Relaxed structures: Mg2SiO4

In Mg2SiO4, one Si atom in 6 was replaced by Na, Rh or Re. All runs used one cell of 42 atoms, in which the atoms and the lattice relaxed.

Na substituting for Si in Mg2SiO4 (Cmc21), 1 in 6, spin-polarized, relaxed in r2SCAN:
42
Lattice="4.2507 4.7657 0.0237 -4.2507 4.7657 0.0237 0 0.0472 9.4226" pbc="T T T"
O -2.834 4.641 0.173
Mg 1.417 5.665 0.225
O 1.417 1.941 1.354
O -1.438 1.979 1.369
O 0.021 6.745 1.393
Mg -0.021 3.436 1.612
Mg 2.855 3.436 1.612
Mg -2.834 3.469 1.741
O 1.417 4.812 2.321
O -0.016 0.06 2.434
O -1.401 4.826 2.458
Si -2.834 5.99 3.017
Si -0.047 5.957 2.986
Si 2.881 5.957 2.986
O 0.024 2.328 3.377
O -1.441 7.093 3.401
O 1.417 7.054 3.42
O 0.035 5.198 4.487
O 2.799 5.198 4.487
O -2.834 5.242 4.557
Mg 1.417 3.738 4.727
Mg -1.382 3.905 4.92
Mg -0.035 8.671 4.944
O 1.417 7.44 5.661
O 0.028 2.82 6.007
O -1.444 7.585 6.031
Mg 0.012 6.136 6.294
Mg 2.822 6.136 6.294
Mg -2.834 6.084 6.418
O -1.221 4.759 6.979
O 4.055 4.759 6.979
O 1.417 4.736 7.087
Si 0.019 3.618 7.645
Si 2.815 3.618 7.645
Na -2.834 3.56 7.812
O -1.11 2.344 8.109
O 1.417 2.514 8.085
O -0.306 7.109 8.132
O -0.022 4.38 9.225
O 2.856 4.38 9.225
Mg -0.063 1.168 9.328
Mg -1.353 5.933 9.352

Rh substituting for Si in Mg2SiO4 (Cmc21), 1 in 6, spin-polarized, relaxed in r2SCAN:
42
Lattice="4.1964 4.7089 0.0294 -4.1964 4.7089 0.0294 0 0.0586 9.4516" pbc="T T T"
Mg -0.021 1.071 0.032
Mg 1.399 5.695 0.129
Mg -1.378 5.78 0.061
O -1.398 1.95 1.358
O 1.399 1.967 1.38
O -0.001 6.659 1.388
Mg -0.004 3.418 1.625
Mg 2.801 3.418 1.625
Mg -2.798 3.411 1.677
O -0.005 0.072 2.419
O -1.394 4.781 2.448
O 1.399 4.784 2.394
Si -2.798 5.94 3.017
Si -0.001 5.918 3.003
Si 2.798 5.918 3.003
O -0.011 2.344 3.416
O 1.399 7.037 3.422
O -1.388 7.053 3.446
O 0.011 5.151 4.527
O 2.787 5.151 4.527
O -2.798 5.164 4.551
Mg -1.384 3.717 4.699
Mg -0.015 8.426 4.729
Mg 1.399 3.718 4.779
O 1.399 7.432 5.946
O 0.016 2.81 6.063
O -1.415 7.518 6.093
Mg -0.003 6.063 6.322
Mg 2.801 6.063 6.322
Mg -2.798 6.042 6.367
O -1.276 4.708 7.118
O 1.399 4.691 7.137
O 4.074 4.708 7.118
Rh -2.798 3.552 7.718
Si 0.039 3.567 7.706
Si 2.759 3.567 7.706
O 1.399 2.438 8.14
O -1.232 2.375 8.16
O -0.167 7.084 8.189
O 0.002 4.344 9.266
O 2.795 4.344 9.266
O -2.798 4.433 9.427

Rh substituting for Si in Mg2SiO4 (Cmc21), 1 in 6, spin-polarized, relaxed in PBEsol:
42
Lattice="4.2048 4.718 0.0294 -4.2048 4.718 0.0294 0 0.0585 9.4627" pbc="T T T"
Mg -0.018 1.068 0.032
Mg 1.402 5.721 0.097
Mg -1.384 5.786 0.062
O -1.401 1.95 1.356
O 1.402 1.968 1.379
O -0.001 6.668 1.385
Mg -0.003 3.424 1.625
Mg 2.806 3.424 1.625
Mg -2.803 3.414 1.675
O -0.004 0.07 2.424
O 1.402 4.789 2.407
O -1.398 4.788 2.453
Si -2.803 5.949 3.021
Si 0.001 5.928 3.007
Si 2.803 5.928 3.007
O -0.011 2.352 3.422
O 1.402 7.055 3.429
O -1.391 7.07 3.452
O 0.01 5.161 4.537
O 2.794 5.161 4.537
O -2.803 5.175 4.561
Mg -1.388 3.724 4.702
Mg -0.014 8.442 4.731
Mg 1.402 3.722 4.771
O 1.402 7.452 5.951
O 0.017 2.818 6.07
O -1.418 7.536 6.1
Mg -0.003 6.077 6.329
Mg 2.806 6.077 6.329
Mg -2.803 6.051 6.379
O -1.283 4.716 7.134
O 4.086 4.716 7.134
O 1.402 4.706 7.153
Rh -2.803 3.559 7.723
Si 0.038 3.574 7.716
Si 2.765 3.574 7.716
O -1.243 2.382 8.17
O 1.402 2.438 8.154
O -0.159 7.1 8.199
O 0.003 4.354 9.28
O 2.801 4.354 9.28
O -2.803 4.437 9.435

Re substituting for Si in Mg2SiO4 (Cmc21), 1 in 6, spin-polarized, relaxed in r2SCAN:
42
Lattice="4.2139 4.7254 0.0382 -4.2139 4.7254 0.0382 0 0.0759 9.4722" pbc="T T T"
Mg -0.026 1.078 0.036
Mg -1.379 5.804 0.074
Mg 1.405 5.644 0.263
O -1.401 1.962 1.366
O 1.405 1.99 1.396
O -0.003 6.688 1.405
Mg -0.01 3.426 1.639
Mg 2.819 3.426 1.639
Mg -2.809 3.441 1.685
O -0.008 0.081 2.428
O 1.405 4.807 2.381
O -1.397 4.806 2.466
Si -0.006 5.949 3.021
Si 2.815 5.949 3.021
Si -2.809 5.969 3.032
O -0.016 2.354 3.429
O 1.405 7.059 3.426
O -1.389 7.08 3.467
O 0.013 5.173 4.536
O 2.796 5.173 4.536
O -2.809 5.189 4.566
Mg -1.39 3.737 4.713
Mg 1.405 3.76 4.815
Mg -0.015 8.463 4.751
O 1.405 7.446 5.96
O 0.015 2.839 6.077
O -1.419 7.564 6.115
Mg -0.013 6.088 6.335
Mg 2.823 6.088 6.335
Mg -2.809 6.105 6.369
O -1.29 4.743 7.126
O 1.405 4.713 7.141
O 4.1 4.743 7.126
Si 0.057 3.595 7.727
Si 2.753 3.595 7.727
Re -2.809 3.551 7.768
O -1.208 2.392 8.183
O 1.405 2.473 8.152
O -0.197 7.117 8.221
O 0.004 4.373 9.286
O 2.805 4.373 9.286
O -2.809 4.509 9.48

Re substituting for Si in Mg2SiO4 (Cmc21), 1 in 6, spin-polarized, relaxed in PBEsol:
42
Lattice="4.2229 4.7348 0.0375 -4.2229 4.7348 0.0375 0 0.0745 9.4793" pbc="T T T"
Mg -0.024 1.076 0.035
Mg -1.384 5.81 0.072
Mg 1.408 5.669 0.234
O -1.404 1.964 1.363
O 1.408 1.991 1.393
O -0.004 6.698 1.401
Mg -0.008 3.434 1.638
Mg 2.824 3.434 1.638
Mg -2.815 3.444 1.682
O -0.007 0.079 2.431
O 1.408 4.815 2.389
O -1.401 4.814 2.468
Si -2.815 5.978 3.034
Si -0.004 5.96 3.023
Si 2.819 5.96 3.023
O -0.015 2.362 3.434
O 1.408 7.077 3.43
O -1.393 7.097 3.471
O 0.012 5.182 4.544
O 2.803 5.182 4.544
O -2.815 5.199 4.574
Mg -1.394 3.746 4.715
Mg 1.408 3.762 4.805
Mg -0.014 8.48 4.753
O 1.408 7.466 5.962
O 0.014 2.846 6.083
O -1.422 7.581 6.12
Mg -0.012 6.101 6.34
Mg 2.827 6.101 6.34
Mg -2.815 6.114 6.377
O -1.298 4.75 7.136
O 4.113 4.75 7.136
O 1.408 4.726 7.151
Si 0.056 3.602 7.734
Si 2.76 3.602 7.734
Re -2.815 3.556 7.769
O -1.22 2.396 8.19
O 1.408 2.471 8.163
O -0.188 7.13 8.228
O 0.003 4.382 9.295
O 2.812 4.382 9.295
O -2.815 4.51 9.481
